Relaxed structures from a DFT study of Zn on Ta's site in SrBi2Ta2O9 (Cmc21)

They can include metastable forms and reference structures, such as a clean host or a free molecule. Learned potentials proposed many of the starting structures, and made any amorphous part.

A periodic cell (Bi16O72Sr8Ta15Zn, net moment 1 μB), relaxed in HSE06:
112
Lattice="0 0 -11.1166 0 11.1055 -5.5583 12.5713 -2.7764 0" pbc="T T T"
O 10.351 8.404 -15.552
O 1.663 8.34 -15.472
O 6.316 8.454 -15.104
O 8.649 4.576 -14.166
O 3.934 7.285 -14.173
O 12.532 3.971 -14.09
Ta 2.088 6.942 -14.08
Sr 0 9.716 -14.057
Ta 10.505 4.181 -14.022
Bi 5.029 4.042 -13.487
Bi 7.544 6.769 -13.493
Bi 5.044 9.506 -13.421
O 10.459 2.723 -12.764
O 1.699 2.78 -12.688
O 2.031 5.586 -12.713
O 10.333 8.25 -12.743
O 1.715 8.372 -12.704
O 10.871 5.53 -12.644
O 6.266 2.642 -12.375
O 6.339 5.416 -12.354
O 6.275 8.166 -12.318
O 3.947 3.876 -11.471
O 0.091 10.067 -11.468
O 8.654 1.019 -11.361
O 12.563 1.641 -11.34
Sr 0.006 6.892 -11.274
O 3.905 9.285 -11.344
Sr 0.036 1.424 -11.224
Ta 10.497 1.379 -11.239
Ta 2.106 4.183 -11.243
O 8.662 6.527 -11.233
Ta 10.47 6.93 -11.244
Ta 2.043 9.606 -11.155
Bi 5.135 1.52 -10.91
Bi 7.55 4.36 -10.672
Bi 5.012 7.138 -10.679
Bi 7.591 -1.169 -10.637
O 10.492 2.87 -9.996
O 10.537 8.402 -9.979
O 2.113 -0.013 -9.907
O 10.868 0.058 -9.873
O 1.741 2.886 -9.939
O 2.116 5.643 -9.943
O 10.997 5.621 -9.888
O 1.614 8.343 -9.859
O 6.291 0.175 -9.591
O 6.192 2.909 -9.587
O 6.263 8.459 -9.575
O 6.271 5.645 -9.519
O 8.599 -0.957 -8.632
Zn 1.782 1.5 -8.613
O 8.687 4.588 -8.63
O 3.906 7.38 -8.589
O 12.404 -1.693 -8.528
Sr 0.016 4.145 -8.454
Ta 10.522 4.191 -8.477
O 0.015 6.645 -8.509
Ta 10.472 -1.394 -8.449
Ta 2.071 6.936 -8.401
Sr 12.565 6.993 -8.394
Bi 7.555 1.197 -7.907
Bi 5.122 4.097 -7.944
Bi 7.587 6.798 -7.91
Bi 5.013 9.507 -7.922
O 3.558 0.569 -7.364
O 10.434 2.723 -7.213
O 10.464 8.255 -7.223
O 10.819 -0.043 -7.09
O 2.359 0.089 -7.107
O 1.688 2.814 -7.08
O 2.156 5.542 -7.112
O 10.903 5.511 -7.106
O 1.657 8.316 -7.118
O 6.198 2.609 -6.851
O 6.348 -0.173 -6.796
O 6.332 5.427 -6.818
O 6.283 8.217 -6.806
O 8.646 6.54 -5.856
O 8.631 1.027 -5.79
O 12.523 1.646 -5.77
O 12.543 7.23 -5.751
O 3.934 9.325 -5.809
Sr 0.002 1.433 -5.696
Ta 10.487 1.402 -5.695
O 3.958 3.801 -5.691
Ta 2.112 4.072 -5.731
Sr 0.008 6.926 -5.678
Ta 10.493 6.955 -5.69
Ta 2.099 9.761 -5.64
Bi 7.557 -1.193 -5.136
Bi 5.044 1.637 -5.11
Bi 7.616 4.371 -5.086
Bi 5.048 7.172 -5.129
O 2.107 0.029 -4.386
O 10.443 2.869 -4.418
O 2.013 5.583 -4.36
O 10.869 0.06 -4.316
O 1.668 2.791 -4.321
O 10.865 5.617 -4.328
O 6.326 0.125 -3.996
O 6.334 2.915 -3.994
O 6.356 5.724 -4.018
O 8.653 -1 -2.997
O 0.004 1.164 -2.962
O 3.927 1.798 -3.004
Ta 10.505 -1.356 -2.91
Ta 2.086 1.42 -2.903
Sr 0.024 4.199 -2.916
Bi 7.575 1.185 -2.411
O 2.096 -0.025 -1.6
O 10.889 -0.041 -1.535
O 6.242 -0.024 -1.209

A periodic cell (Bi16O72Sr8Ta15Zn, charge -1), relaxed in HSE06:
112
Lattice="0 0 -11.1166 0 11.1055 -5.5583 12.5713 -2.7764 0" pbc="T T T"
O 10.426 8.39 -15.553
O 1.679 8.378 -15.409
O 6.267 8.487 -15.12
O 8.684 4.516 -14.179
O 0.003 6.702 -14.086
O 3.924 7.346 -14.085
Ta 10.531 4.161 -14.016
Ta 2.08 6.97 -13.965
Sr 0.027 9.731 -13.981
Bi 5.009 4.017 -13.495
Bi 5.002 9.479 -13.454
Bi 7.574 6.733 -13.436
O 10.472 2.679 -12.773
O 2.095 5.445 -12.807
O 10.33 8.202 -12.769
O 1.643 2.684 -12.634
O 10.892 5.483 -12.646
O 1.644 8.219 -12.579
O 6.245 2.629 -12.36
O 6.331 5.387 -12.346
O 6.277 8.184 -12.345
O 8.657 0.984 -11.36
O 3.936 3.767 -11.448
O -0.001 4.415 -11.331
O 8.647 6.43 -11.312
O 12.506 7.2 -11.282
O 3.932 9.288 -11.345
Ta 2.097 9.748 -11.283
Sr 0.039 1.373 -11.162
Ta 10.493 1.36 -11.232
Ta 2.087 4.11 -11.218
Sr 0 6.911 -11.195
Ta 10.496 6.925 -11.224
Bi 5.059 1.582 -10.905
Bi 5.01 7.157 -10.666
Bi 7.576 -1.168 -10.648
Bi 7.529 4.389 -10.638
O 2.171 0.027 -10.109
O 10.444 2.84 -9.988
O 2.136 5.63 -10.001
O 10.397 8.388 -9.981
O 10.882 0.047 -9.864
O 1.723 2.855 -9.894
O 10.882 5.575 -9.85
O 1.637 8.371 -9.849
O 6.285 0.182 -9.605
O 6.275 8.484 -9.578
O 6.101 2.864 -9.519
O 6.301 5.704 -9.532
O 8.62 -0.958 -8.644
Zn 1.963 1.21 -8.613
O 0.002 6.609 -8.562
O 3.921 7.369 -8.592
O 12.444 -1.642 -8.491
Ta 10.505 4.147 -8.459
O 8.657 4.512 -8.548
Ta 2.067 6.969 -8.492
Sr 0.011 9.728 -8.455
Ta 10.484 -1.412 -8.449
Sr 0.091 4.089 -8.448
Bi 7.444 1.241 -7.993
Bi 7.566 6.763 -7.888
Bi 4.999 9.514 -7.907
Bi 4.942 4.058 -7.834
O 3.343 2.225 -7.556
O 2.014 -0.243 -7.202
O 10.511 2.671 -7.189
O 2.179 5.495 -7.193
O 10.468 8.237 -7.227
O 10.816 -0.088 -7.061
O 10.912 5.47 -7.091
O 1.625 8.232 -7.099
O 2.068 2.739 -7.035
O 6.275 -0.104 -6.807
O 6.182 2.65 -6.798
O 6.27 8.197 -6.802
O 6.311 5.46 -6.749
O 0.123 4.267 -5.889
O 3.924 9.261 -5.868
O 8.672 6.531 -5.821
O 12.56 7.193 -5.778
O 8.647 1.059 -5.721
Ta 10.467 1.346 -5.695
Sr 0.123 1.411 -5.728
Sr 0.006 6.897 -5.668
Ta 10.515 6.925 -5.691
Ta 2.084 9.687 -5.688
O 4.016 3.957 -5.632
Ta 2.147 4.246 -5.612
Bi 4.997 1.644 -5.157
Bi 7.532 -1.167 -5.135
Bi 7.565 4.37 -5.108
Bi 5.062 7.139 -5.149
O 2.119 0.105 -4.444
O 10.601 2.815 -4.429
O 2.06 5.702 -4.41
O 10.931 0.037 -4.323
O 1.743 2.867 -4.271
O 10.902 5.593 -4.321
O 6.304 0.16 -4.024
O 6.286 2.919 -3.988
O 6.352 5.716 -3.988
O 12.562 -1.648 -3.038
O 8.667 -0.954 -3.039
Ta 10.517 -1.378 -2.916
Ta 2.093 1.393 -2.897
O 3.924 1.788 -2.936
Sr 0.008 4.17 -2.859
Bi 7.547 1.18 -2.416
O 2.096 -0.138 -1.716
O 10.903 -0.076 -1.523
O 6.251 -0.061 -1.225

A periodic cell (Bi16O72Sr8Ta15Zn, charge -3), relaxed in HSE06:
112
Lattice="0 0 -11.1166 0 11.1055 -5.5583 12.5713 -2.7764 0" pbc="T T T"
O 10.344 8.424 -15.573
O 1.669 8.351 -15.44
O 6.258 8.465 -15.13
O 12.543 3.912 -14.104
O 8.658 4.594 -14.112
O 3.916 7.327 -14.116
Ta 10.498 4.191 -14.018
Ta 2.086 6.923 -14.037
Sr 0.097 9.779 -13.998
Bi 5.034 3.948 -13.452
Bi 7.566 6.722 -13.459
Bi 5.026 9.507 -13.459
O 10.442 2.686 -12.79
O 10.361 8.22 -12.767
O 1.68 2.736 -12.651
O 2.066 5.499 -12.745
O 10.899 5.493 -12.628
O 1.664 8.263 -12.64
O 6.287 2.657 -12.355
O 6.315 5.403 -12.344
O 6.26 8.171 -12.346
O 8.651 0.993 -11.372
O 8.65 6.52 -11.355
O 12.54 1.662 -11.339
O 3.939 3.803 -11.345
O 12.526 7.184 -11.305
O 3.935 9.306 -11.345
Ta 2.098 9.735 -11.298
Ta 10.506 1.386 -11.238
Ta 2.091 4.135 -11.207
Sr 0.021 6.939 -11.221
Ta 10.495 6.931 -11.233
Sr 0.077 1.391 -11.118
Bi 7.566 -1.183 -10.655
Bi 7.541 4.342 -10.7
Bi 5.037 7.134 -10.677
Bi 4.915 1.578 -10.507
O 2.115 0.006 -9.976
O 10.428 2.872 -10.005
O 2.09 5.632 -9.964
O 10.453 8.411 -9.99
O 10.853 0.082 -9.855
O 1.673 2.878 -9.904
O 1.635 8.355 -9.859
O 10.876 5.601 -9.847
O 6.294 0.131 -9.552
O 6.286 2.935 -9.569
O 6.339 5.712 -9.587
O 6.259 8.482 -9.564
O 12.396 -1.664 -8.559
O 8.603 -0.93 -8.59
O 3.913 7.332 -8.578
O 4.114 1.861 -8.531
O 12.542 3.867 -8.548
Ta 10.498 4.166 -8.452
O 8.653 4.561 -8.549
Ta 2.071 6.987 -8.473
Sr 0.019 9.735 -8.454
Ta 10.498 -1.397 -8.439
Zn 2.179 1.421 -8.436
Sr 0.046 4.111 -8.435
Bi 7.566 1.152 -7.899
Bi 4.96 3.847 -7.928
Bi 7.554 6.705 -7.9
Bi 5.04 9.534 -7.892
O 10.43 2.667 -7.22
O 10.466 8.219 -7.235
O 2.041 -0.113 -7.101
O 10.851 -0.067 -7.053
O 2.085 5.535 -7.15
O 10.907 5.474 -7.074
O 1.637 8.292 -7.111
O 1.625 2.82 -7.029
O 6.312 -0.155 -6.776
O 6.245 8.158 -6.792
O 6.288 2.647 -6.747
O 6.326 5.422 -6.746
O 8.643 0.982 -5.782
O 3.932 3.773 -5.771
O 8.67 6.514 -5.814
O 3.929 9.319 -5.818
Sr 0.08 1.371 -5.741
Ta 10.496 1.387 -5.668
O 12.521 1.673 -5.728
Ta 2.082 4.108 -5.737
Sr 0.031 6.933 -5.663
Ta 10.502 6.947 -5.676
O 12.547 7.214 -5.748
Ta 2.095 9.739 -5.648
Bi 7.526 4.352 -5.166
Bi 5.056 7.112 -5.158
Bi 7.562 -1.185 -5.101
Bi 5.045 1.575 -5.147
O 2.087 0.028 -4.356
O 10.419 2.881 -4.434
O 2.058 5.61 -4.38
O 10.895 0.063 -4.29
O 1.67 2.818 -4.294
O 10.902 5.629 -4.294
O 6.317 0.15 -4.013
O 6.25 2.921 -4.016
O 6.326 5.697 -4.007
O 12.566 -1.642 -3.003
O 8.674 -1.005 -3.032
O 3.917 1.763 -3.02
Ta 10.516 -1.376 -2.899
Ta 2.076 1.397 -2.91
Sr 0.029 4.183 -2.888
Bi 7.543 1.218 -2.309
O 2.08 -0.055 -1.619
O 10.905 -0.078 -1.508
O 6.348 -0.182 -1.256

A periodic cell (Bi16O72Sr8Ta15Zn, charge -2, net moment 1 μB), relaxed in HSE06:
112
Lattice="0 0 -11.1166 0 11.1055 -5.5583 12.5713 -2.7764 0" pbc="T T T"
O 10.353 8.416 -15.569
O 1.664 8.341 -15.439
O 6.249 8.491 -15.116
O 12.543 3.908 -14.104
O 8.659 4.582 -14.128
O 3.919 7.324 -14.123
Ta 10.511 4.18 -14.012
Ta 2.079 6.914 -14.038
Sr 0.084 9.753 -13.993
Bi 5.036 3.992 -13.472
Bi 7.579 6.743 -13.437
Bi 5.01 9.496 -13.446
O 10.463 2.677 -12.786
O 2.07 5.481 -12.752
O 10.357 8.213 -12.77
O 1.676 2.72 -12.644
O 10.888 5.485 -12.627
O 1.662 8.245 -12.634
O 6.269 2.633 -12.363
O 6.331 5.399 -12.347
O 6.257 8.174 -12.338
O 8.652 0.998 -11.378
O 3.953 3.804 -11.402
O 12.559 1.631 -11.312
O 8.646 6.521 -11.337
O 12.524 7.183 -11.306
O 3.935 9.277 -11.328
Ta 2.096 9.721 -11.289
Ta 10.503 1.376 -11.231
Ta 2.101 4.128 -11.208
Sr 0.018 6.921 -11.215
Ta 10.502 6.931 -11.225
Sr 0.078 1.39 -11.127
Bi 5.038 1.616 -10.732
Bi 7.581 4.374 -10.673
Bi 5.022 7.148 -10.664
Bi 7.561 -1.166 -10.637
O 2.078 -0.014 -9.976
O 10.431 2.867 -10.009
O 2.112 5.628 -9.972
O 10.446 8.409 -9.988
O 10.851 0.069 -9.851
O 1.742 2.863 -9.883
O 1.626 8.346 -9.855
O 10.878 5.599 -9.847
O 6.287 0.182 -9.57
O 6.264 2.954 -9.6
O 6.266 8.479 -9.556
O 6.332 5.702 -9.548
O 8.603 -0.945 -8.595
O 12.542 3.854 -8.552
O 8.657 4.564 -8.562
O 3.916 7.331 -8.568
O 12.411 -1.665 -8.548
O 4.011 1.86 -8.533
Ta 2.064 6.98 -8.472
Ta 10.494 -1.403 -8.436
Zn 2.026 1.372 -8.442
Sr 0.051 4.108 -8.432
Ta 10.504 4.158 -8.449
Sr 0.018 9.733 -8.448
Bi 7.579 1.168 -7.897
Bi 5.056 3.998 -7.91
Bi 7.581 6.747 -7.902
Bi 5.024 9.523 -7.885
O 10.425 2.663 -7.221
O 2.078 5.52 -7.162
O 10.448 8.214 -7.237
O 2.058 -0.14 -7.109
O 10.843 -0.08 -7.051
O 10.902 5.466 -7.074
O 1.633 8.278 -7.108
O 1.628 2.798 -7.018
O 6.304 -0.144 -6.79
O 6.257 2.633 -6.799
O 6.336 5.408 -6.784
O 6.263 8.171 -6.786
O 8.637 0.99 -5.785
O 3.954 3.823 -5.778
O 8.665 6.509 -5.822
O 12.538 7.206 -5.762
O 3.927 9.305 -5.816
Sr 0.068 1.374 -5.709
Ta 10.497 1.383 -5.669
O 12.517 1.658 -5.732
Ta 2.096 4.102 -5.741
Sr 0.029 6.917 -5.662
Ta 10.508 6.942 -5.675
Ta 2.087 9.729 -5.65
Bi 7.556 -1.181 -5.115
Bi 5.04 1.61 -5.127
Bi 7.585 4.377 -5.115
Bi 5.039 7.142 -5.13
O 2.088 0.023 -4.36
O 10.416 2.874 -4.433
O 2.05 5.608 -4.385
O 10.88 0.06 -4.287
O 1.688 2.816 -4.293
O 10.895 5.621 -4.294
O 6.314 0.154 -4.016
O 6.277 2.929 -4.008
O 6.342 5.714 -4.009
O 12.561 -1.641 -3.001
O 8.661 -0.995 -3.018
O 3.922 1.772 -3.011
Ta 10.512 -1.379 -2.893
Ta 2.083 1.393 -2.905
Sr 0.033 4.17 -2.886
Bi 7.56 1.188 -2.346
O 2.085 -0.067 -1.624
O 10.901 -0.083 -1.504
O 6.301 -0.124 -1.23

A periodic cell (Bi16O72Sr8Ta15Zn, charge +3), relaxed in DD-RSH-CAM:
112
Lattice="0 0 -11.1166 0 11.1055 -5.5583 12.5713 -2.7764 0" pbc="T T T"
O 10.418 8.37 -15.497
O 1.643 8.367 -15.439
O 6.014 8.685 -15.069
O 12.554 3.949 -14.096
O 8.64 4.572 -14.142
Sr 12.545 6.947 -14.072
O 3.86 7.568 -14.065
Ta 10.494 4.17 -14.026
Ta 2.015 6.945 -14.032
Bi 7.486 6.728 -13.454
Bi 4.913 9.38 -13.416
Bi 4.999 3.953 -13.339
O 1.724 2.793 -12.704
O 10.436 2.773 -12.715
O 2.053 5.567 -12.716
O 10.887 5.556 -12.669
O 10.433 8.304 -12.694
O 1.63 8.29 -12.611
O 6.355 5.356 -12.343
O 6.11 8.061 -12.346
O 6.203 2.589 -12.241
O 3.83 9.547 -11.643
O 0.192 10.141 -11.546
O 8.647 0.962 -11.357
O 12.514 1.641 -11.418
Sr 12.536 -1.358 -11.26
O 3.906 3.852 -11.335
Ta 2.045 4.147 -11.27
Sr 12.517 4.095 -11.264
O 8.668 6.584 -11.258
Ta 10.46 6.924 -11.264
Ta 10.508 1.378 -11.233
Ta 1.974 9.586 -11.154
Bi 7.542 -1.09 -10.635
Bi 7.611 4.4 -10.609
Bi 5.018 7.027 -10.6
Bi 4.925 1.732 -10.507
O 1.572 2.874 -10.011
O 10.892 0.047 -9.898
O 10.49 2.822 -9.936
O 2.013 5.62 -9.94
O 10.99 5.611 -9.925
O 10.655 8.336 -9.945
O 1.635 8.374 -9.843
O 2.615 -0.104 -9.617
O 6.337 0.294 -9.619
O 6.357 5.759 -9.612
O 6.198 8.455 -9.539
O 6.23 3.114 -9.434
O 8.677 -0.926 -8.587
O 8.721 4.644 -8.635
O 3.847 7.276 -8.575
O 12.509 -1.681 -8.537
Ta 10.573 -1.403 -8.457
Sr 12.563 1.371 -8.456
Zn 2.008 1.696 -8.542
O 3.987 2.342 -8.548
O 12.553 3.941 -8.548
Ta 10.538 4.19 -8.455
Ta 2.037 6.86 -8.452
O 3.063 -0.635 -8.401
Sr 12.492 6.995 -8.415
Bi 7.628 0.979 -7.897
Bi 7.506 6.743 -7.897
Bi 5.011 9.488 -7.824
Bi 5.19 3.675 -7.662
O 10.574 8.285 -7.158
O 10.904 0.006 -7.102
O 10.517 2.763 -7.139
O 1.978 5.558 -7.114
O 10.929 5.551 -7.096
O 1.631 8.339 -7.11
O 6.199 -0.318 -6.969
O 1.603 2.787 -6.981
O 6.223 5.265 -6.941
O 6.165 8.06 -6.744
O 6.339 2.447 -6.594
O 3.939 3.921 -6.023
O 8.65 6.565 -5.851
O 8.673 0.916 -5.793
O 3.884 9.201 -5.833
Sr 12.557 -1.336 -5.658
Ta 10.465 1.362 -5.682
Ta 2.018 4.099 -5.705
Sr 12.529 4.123 -5.668
Ta 10.447 6.936 -5.677
Ta 2.029 9.603 -5.741
O 0.017 4.417 -5.633
O 0.069 10.042 -5.626
Bi 4.901 7.203 -5.104
Bi 7.533 -1.288 -5.023
Bi 5.03 1.482 -4.943
Bi 7.542 4.319 -4.939
O 2.12 0.03 -4.395
O 10.447 2.828 -4.373
O 10.882 0.026 -4.318
O 1.82 2.828 -4.277
O 2.146 5.642 -4.347
O 10.866 5.585 -4.339
O 6.34 0.121 -4.021
O 6.349 5.818 -4.024
O 6.23 2.936 -3.901
O 8.673 -1.182 -3.119
O 0.052 1.188 -2.97
Ta 10.518 -1.382 -2.919
Ta 2.092 1.391 -2.878
Sr 12.566 1.388 -2.918
O 3.949 1.679 -2.95
Bi 7.504 1.227 -2.199
O 10.832 -0.031 -1.572
O 2.093 0.041 -1.438
O 6.351 -0.245 -1.253

A periodic cell (Bi16O72Sr8Ta15Zn, charge +2, net moment 1 μB), relaxed in DD-RSH-CAM:
112
Lattice="0 0 -11.1166 0 11.1055 -5.5583 12.5713 -2.7764 0" pbc="T T T"
O 10.382 8.366 -15.52
O 6.235 8.549 -15.116
O 3.929 7.29 -14.17
O 12.552 3.982 -14.113
O 8.695 4.624 -14.15
Ta 2.072 6.925 -14.092
Sr 12.57 6.915 -14.089
Ta 10.54 4.18 -14.034
Bi 7.588 6.802 -13.412
Bi 4.961 9.426 -13.439
Bi 5.065 4.155 -13.338
O 10.524 2.76 -12.746
O 10.888 5.549 -12.675
O 2.018 5.601 -12.702
O 10.325 8.297 -12.706
O 1.721 8.397 -12.742
O 6.225 2.624 -12.327
O 6.399 5.43 -12.343
O 6.22 8.158 -12.328
O 8.679 1.056 -11.48
O 0.075 10.04 -11.527
O 3.975 3.95 -11.404
O 0.004 4.363 -11.384
Sr 0.04 1.425 -11.272
Ta 10.547 1.369 -11.262
Sr 0.01 6.865 -11.301
O 3.87 9.223 -11.326
Ta 2.115 4.175 -11.242
O 8.699 6.499 -11.239
Ta 10.517 6.915 -11.248
Ta 2.015 9.575 -11.155
Bi 5.152 1.565 -10.838
Bi 7.569 -1.207 -10.63
Bi 7.611 4.423 -10.581
Bi 4.942 7.194 -10.618
O 1.745 2.848 -9.984
O 10.543 2.818 -9.974
O 2.094 -0.065 -9.874
O 10.874 0.027 -9.925
O 2.061 5.599 -9.921
O 11.017 5.589 -9.914
O 1.592 8.296 -9.895
O 10.601 8.366 -9.945
O 6.38 0.248 -9.682
O 6.185 8.532 -9.582
O 6.181 2.947 -9.495
O 6.27 5.652 -9.471
O 8.623 -0.893 -8.677
O 8.729 4.591 -8.655
Zn 1.775 1.462 -8.619
O 3.871 7.378 -8.603
O 12.405 -1.697 -8.512
Ta 10.499 -1.407 -8.459
Sr 0.011 4.131 -8.498
Ta 10.558 4.177 -8.472
O 0.02 6.642 -8.487
Ta 2.043 6.912 -8.388
Sr 12.561 6.99 -8.417
Bi 5.131 4.117 -7.983
Bi 7.581 1.096 -7.948
Bi 7.56 6.804 -7.86
Bi 4.93 9.484 -7.842
O 10.481 2.743 -7.178
O 10.477 8.292 -7.2
O 10.844 -0.016 -7.129
O 1.648 2.821 -7.113
O 2.181 5.527 -7.095
O 10.906 5.527 -7.132
O 1.653 8.311 -7.139
O 6.388 -0.297 -6.965
O 2.552 0.219 -6.975
O 3.655 0.874 -6.835
O 6.001 2.432 -6.787
O 6.391 5.337 -6.827
O 6.225 8.167 -6.797
O 8.664 6.556 -5.862
O 8.653 0.997 -5.846
O 12.564 1.635 -5.758
O 12.557 7.225 -5.774
O 3.91 9.295 -5.819
Sr 12.524 -1.384 -5.722
Ta 10.467 1.384 -5.707
Ta 1.998 4.039 -5.738
Sr 0.001 6.922 -5.689
Ta 10.518 6.961 -5.711
O 3.897 3.574 -5.598
Ta 2.075 9.752 -5.641
Bi 7.397 -1.16 -5.221
Bi 5.033 7.165 -5.08
Bi 5.079 1.922 -5.011
Bi 7.709 4.491 -5.015
O 1.584 2.752 -4.352
O 10.462 2.824 -4.395
O 10.878 5.592 -4.372
O 1.67 8.313 -4.384
O 1.96 -0.061 -4.346
O 10.881 0.023 -4.348
O 6.144 0.301 -4.285
O 2.036 5.556 -4.348
O 6.444 5.844 -4.002
O 6.327 3.097 -3.944
O 3.898 1.687 -3.36
O 8.638 -0.965 -2.982
Ta 10.446 -1.346 -2.932
O 0.042 1.176 -2.905
Ta 1.997 1.382 -2.943
Sr 0.023 4.186 -2.926
Bi 7.596 1.181 -2.267
O 2.138 -0.004 -1.583
O 10.896 -0.029 -1.583
O 1.83 2.783 -1.621
O 6.224 -0.051 -1.243

A periodic cell (Bi16O72Sr8Ta15Zn, charge +1), relaxed in DD-RSH-CAM:
112
Lattice="0 0 -11.1166 0 11.1055 -5.5583 12.5713 -2.7764 0" pbc="T T T"
O 10.402 8.366 -15.531
O 6.243 8.539 -15.103
O 8.679 4.568 -14.163
O 3.913 7.278 -14.174
O 12.548 3.982 -14.111
Ta 2.066 6.925 -14.076
Sr 12.566 6.92 -14.096
Ta 10.53 4.179 -14.04
Bi 5.039 4.134 -13.406
Bi 7.523 6.83 -13.432
Bi 4.931 9.539 -13.347
O 10.544 2.75 -12.75
O 1.717 8.404 -12.752
O 10.882 5.544 -12.679
O 2.016 5.614 -12.674
O 10.343 8.287 -12.723
O 6.2 2.618 -12.381
O 6.363 5.42 -12.367
O 6.199 8.165 -12.326
O 8.673 1.063 -11.496
O 0.089 10.051 -11.527
O 3.969 3.918 -11.443
O 0.018 4.342 -11.354
Ta 10.522 1.368 -11.273
O 8.691 6.522 -11.255
Sr 0.019 6.862 -11.303
Ta 10.506 6.922 -11.263
O 3.888 9.214 -11.332
Sr 0.06 1.423 -11.237
Ta 2.11 4.145 -11.226
Ta 2.025 9.615 -11.188
Bi 5.151 1.592 -10.849
Bi 7.551 -1.196 -10.615
Bi 7.592 4.439 -10.601
Bi 4.955 7.182 -10.63
O 1.804 2.798 -9.971
O 10.544 2.819 -9.983
O 10.595 8.368 -9.96
O 10.868 0.026 -9.926
O 2.071 5.563 -9.894
O 11.014 5.595 -9.926
O 1.621 8.286 -9.928
O 2.104 -0.108 -9.806
O 6.373 0.269 -9.673
O 6.191 8.532 -9.58
O 6.166 2.976 -9.54
O 6.288 5.682 -9.493
O 8.631 -0.91 -8.676
O 8.729 4.582 -8.671
O 3.885 7.374 -8.605
O 12.427 -1.686 -8.512
Ta 10.507 -1.399 -8.47
Zn 1.835 1.415 -8.516
Sr 0.029 4.127 -8.514
Ta 10.557 4.177 -8.489
O 0.026 6.653 -8.503
Ta 2.051 6.935 -8.407
Sr -0.001 9.76 -8.432
Bi 5.127 4.097 -7.953
Bi 7.599 1.127 -7.918
Bi 7.548 6.804 -7.859
Bi 4.93 9.489 -7.858
O 10.482 2.746 -7.193
O 1.664 8.341 -7.157
O 10.468 8.284 -7.212
O 10.848 -0.019 -7.134
O 1.661 2.867 -7.131
O 10.908 5.524 -7.139
O 2.174 5.575 -7.069
O 6.432 -0.28 -6.931
O 2.539 0.265 -6.793
O 6.041 2.453 -6.826
O 6.387 5.33 -6.834
O 6.215 8.173 -6.812
O 3.858 0.729 -6.736
O 8.662 6.55 -5.859
Sr 12.561 -1.371 -5.754
O 8.667 1.009 -5.846
O 12.554 1.64 -5.772
O 12.559 7.22 -5.766
O 3.91 9.303 -5.816
Ta 10.496 1.388 -5.711
Ta 2.023 4.062 -5.739
Sr 0.011 6.923 -5.7
Ta 10.509 6.953 -5.717
O 3.902 3.615 -5.638
Ta 2.075 9.759 -5.622
Bi 7.446 -1.164 -5.168
Bi 4.958 1.812 -5.132
Bi 5.007 7.205 -5.053
Bi 7.646 4.433 -5.012
O 10.892 0.025 -4.352
O 1.593 2.741 -4.371
O 10.478 2.825 -4.402
O 10.876 5.59 -4.37
O 1.667 8.291 -4.399
O 6.175 0.292 -4.253
O 2.019 5.532 -4.321
O 1.951 -0.127 -4.236
O 6.238 3.023 -4.031
O 6.402 5.803 -3.994
O 3.868 1.68 -3.371
O 8.648 -0.966 -3.03
Ta 10.469 -1.351 -2.936
O 0.022 1.178 -2.915
Ta 1.992 1.376 -2.934
Sr 0.032 4.19 -2.924
Bi 7.53 1.188 -2.342
O 10.895 -0.033 -1.581
O 1.802 2.797 -1.627
O 2.125 0.051 -1.51
O 6.221 -0.052 -1.264
